Hexagonal LiGaSb from first principles

This crystal was modelled from LiGaGe (P63mc) by replacing Ge by Sb.

How was it computed?
PBEsol: plane-wave DFT, gave the structure
PET-OMAD-S: machine-learned potential, relaxed for itself

Computing times, on virtual CPUs of a shared Intel Xeon (Granite Rapids) server
Method | k-points | One run
PBEsol | 10×10×5 | 70 s on 1 CPU
r2SCAN | 10×10×5 | 25 s on 1 CPU
PET-OMAD-S | n/a | under 1 s on 1 CPU
One run is the wall time to compute the 6-atom cell from scratch, at fixed geometry with those k-points, plus any analysis of its bands, orbitals and charges, which differs between methods.

The cell's proportions changed by 34% as it relaxed. PBEsol: This metal's shear constants change too much with the k-mesh or smearing to give. The plasma energy is the unscreened one, from the bands' slopes on the Fermi surface, which was sampled on a fine grid of its own, and not on the k-mesh. It is not the plasmon's energy, which is shifted by transitions between bands. Among metals that have been measured, Drude fits to optical data mostly come within 10% of such values for simple and noble metals. They are up to about 40% lower for transition metals and their compounds, and lower still for strongly correlated ones. The mean over directions is a root mean square, and can be far from the value in any one direction: here the values in the basal plane and along c differ by a factor of up to 1.8. The product ρλ of resistivity and mean free path follows from the Fermi surface alone, which was sampled on a fine grid of its own, and not on the k-mesh. It assumes one mean free path λ for all electrons, and gives neither ρ nor λ by itself. The smaller it is, the less resistivity a thin film's or wire's surfaces add. As a guide to real films it is rough: among metals that have been measured, fits to resistivity against thickness match it for some, and are larger for most, at times tenfold. The mean over directions is a harmonic one, and can be far from the value in any one direction: here the values in the basal plane and along c differ by a factor of up to 2.4.

Where are the atoms?
data_LiGaSb
_symmetry_space_group_name_H-M 'P63/mmc'
_symmetry_Int_Tables_number 194
_cell_length_a 4.888
_cell_length_b 4.888
_cell_length_c 5.879
_cell_angle_alpha 90
_cell_angle_beta 90
_cell_angle_gamma 120
loop_
_atom_site_label
_atom_site_fract_x
_atom_site_fract_y
_atom_site_fract_z
Li1 0 0 0
Ga1 0.6667 0.3333 0.25
Sb1 0.3333 0.6667 0.25

What is known of its stability?
At 0 K, PET-OMAD-S finds almost no stiffness against one strain.

What does the calculation predict?
Property | PBEsol | PET-OMAD-S
Formation energy (eV/atom) | −0.264 | −0.236
Volume per atom (Å³) | 20.27 | 20.23
Drude plasma energy (mean over directions), in eV | 5.41 | n/a
Resistivity times mean free path, ρλ (mean over directions), in 10⁻¹⁶ Ω m² | 17.9 | n/a

It has no band gap in PBEsol.